Computed properties of NaIO2H2 (Cmcm)

This crystal was modelled from NaIO2F2 (Cmcm) by replacing F by H.

How was it computed?
We optimised the atoms and lattice with plane-wave PBEsol in Quantum ESPRESSO, keeping the symmetry. We then ran the hybrid HSE06@PBE (GPAW) and LAK (VASP) on the result. For comparison we relaxed it with the machine-learned potential SevenNet-0.

Computing times, on virtual CPUs of a shared Intel Xeon server
Method | k-points | One run
PBEsol (Quantum ESPRESSO) | 5×5×3 | 2 min on 1 CPU
LAK (VASP) | 5×5×3 | not given
HSE06@PBE (GPAW) | 3×3×2 | not given
SevenNet-0 | n/a | under 1 s on 1 CPU
One run is the wall time to compute the 12-atom cell from scratch, at fixed geometry with those k-points, plus any analysis of its bands, orbitals and charges, which differs between methods.

Spin-orbit coupling is left out of the properties listed below, though the crystal holds I. The formation energy's elemental references include the I2 molecule.

Where are the atoms?
The crystal is orthorhombic (Cmcm). Its primitive cell in extended XYZ format, in Å:
12
Lattice="0 3.3805 -3.5178 0 3.3805 3.5178 7.1965 0 0" pbc="T T T"
O 0.371 3.38 1.314
O 3.228 3.38 1.314
O 6.826 3.38 -1.314
O 3.969 3.38 -1.314
H 5.397 1.553 -0.362
H 5.397 5.208 -0.362
H 1.799 1.553 0.362
H 1.799 5.208 0.362
Na 0 0 0
Na 3.598 0 0
I 1.799 3.38 0.123
I 5.397 3.38 -0.123

What is known of its stability?
At 0 K, SevenNet-0 finds it unstable, with imaginary vibration at the zone centre (down to 64i cm⁻¹).

What does the calculation predict?
Band gap (eV): PBEsol gives 2.45, HSE06@PBE gives 3.48, LAK gives 2.99
Formation energy (eV/atom): PBEsol gives −0.221, SevenNet-0 gives −0.243
Volume per atom (Å³): PBEsol gives 14.26, SevenNet-0 gives 16.27

In PBEsol the gap is indirect; the valence edge is mainly H s and O p.